Relaxed structures: Rh3Sb

In Rh3Sb, every Rh atom was replaced by Ru or Pt. Each began in the structure of Rh3Sb, and the atoms and the lattice relaxed within its symmetry.

Rh3Sb (P63/mmc), relaxed in PBEsol (our DFT code):
{"group": "P6_3/mmc", "cell": {"a": 5.582, "c": 4.423}, "sites": [["Rh", "6h", 0.1635, 0.327, 0.75], ["Sb", "2c", "1/3", "2/3", 0.25]]}

Rh3Sb (P63/mmc), relaxed in r2SCAN+D3(BJ)+SOC (our DFT code):
{"group": "P6_3/mmc", "cell": {"a": 5.582, "c": 4.426}, "sites": [["Rh", "6h", 0.1638, 0.3275, 0.75], ["Sb", "2c", "1/3", "2/3", 0.25]]}

Rh3Sb (P63/mmc), relaxed in MS-B86bl (VASP):
{"group": "P6_3/mmc", "cell": {"a": 5.591, "c": 4.445}, "sites": [["Rh", "6h", 0.1637, 0.3274, 0.75], ["Sb", "2c", "1/3", "2/3", 0.25]]}

Ru3Sb (P63/mmc), relaxed in PBEsol (our DFT code):
{"group": "P6_3/mmc", "cell": {"a": 5.609, "c": 4.365}, "sites": [["Ru", "6h", 0.1647, 0.3293, 0.75], ["Sb", "2c", "1/3", "2/3", 0.25]]}

Ru3Sb (P63/mmc), relaxed in r2SCAN+D3(BJ)+SOC (our DFT code):
{"group": "P6_3/mmc", "cell": {"a": 5.606, "c": 4.372}, "sites": [["Ru", "6h", 0.165, 0.3299, 0.75], ["Sb", "2c", "1/3", "2/3", 0.25]]}

Ru3Sb (P63/mmc), relaxed in MS-B86bl (VASP):
{"group": "P6_3/mmc", "cell": {"a": 5.622, "c": 4.38}, "sites": [["Ru", "6h", 0.165, 0.33, 0.75], ["Sb", "2c", "1/3", "2/3", 0.25]]}

Pt3Sb (P63/mmc), unstable to distortion according to a learned potential, relaxed in r2SCAN (our DFT code):
{"group": "P6_3/mmc", "cell": {"a": 5.601, "c": 4.951}, "sites": [["Pt", "6h", 0.1661, 0.3322, 0.75], ["Sb", "2c", "1/3", "2/3", 0.25]]}

Pt3Sb (P63/mmc), unstable to distortion according to a learned potential, relaxed in PBEsol (our DFT code):
{"group": "P6_3/mmc", "cell": {"a": 5.604, "c": 4.86}, "sites": [["Pt", "6h", 0.1657, 0.3314, 0.75], ["Sb", "2c", "1/3", "2/3", 0.25]]}

Pt3Sb (P63/mmc), unstable to distortion according to a learned potential, relaxed in r2SCAN+D3(BJ)+SOC (our DFT code):
{"group": "P6_3/mmc", "cell": {"a": 5.59, "c": 4.879}, "sites": [["Pt", "6h", 0.1657, 0.3315, 0.75], ["Sb", "2c", "1/3", "2/3", 0.25]]}

Pt3Sb (P63/mmc), unstable to distortion according to a learned potential, relaxed in MS-B86bl (VASP):
{"group": "P6_3/mmc", "cell": {"a": 5.575, "c": 4.895}, "sites": [["Pt", "6h", 0.1658, 0.3315, 0.75], ["Sb", "2c", "1/3", "2/3", 0.25]]}

Pt3Sb (P63/mmc), held on the lattice of Rh3Sb, relaxed in r2SCAN (our DFT code):
{"group": "P6_3/mmc", "cell": {"a": 5.61, "c": 4.446}, "sites": [["Pt", "6h", 0.1673, 0.3345, 0.75], ["Sb", "2c", "1/3", "2/3", 0.25]]}

Pt3Sb (P63/mmc), held on the lattice of Rh3Sb, relaxed in PBEsol (our DFT code):
{"group": "P6_3/mmc", "cell": {"a": 5.582, "c": 4.423}, "sites": [["Pt", "6h", 0.1668, 0.3336, 0.75], ["Sb", "2c", "1/3", "2/3", 0.25]]}

Pt3Sb (P63/mmc), held on the lattice of Rh3Sb, relaxed in r2SCAN+D3(BJ)+SOC (our DFT code):
{"group": "P6_3/mmc", "cell": {"a": 5.582, "c": 4.427}, "sites": [["Pt", "6h", 0.1669, 0.3339, 0.75], ["Sb", "2c", "1/3", "2/3", 0.25]]}

Pt3Sb (P63/mmc), held on the lattice of Rh3Sb, relaxed in MS-B86bl (VASP):
{"group": "P6_3/mmc", "cell": {"a": 5.591, "c": 4.445}, "sites": [["Pt", "6h", 0.1668, 0.3335, 0.75], ["Sb", "2c", "1/3", "2/3", 0.25]]}
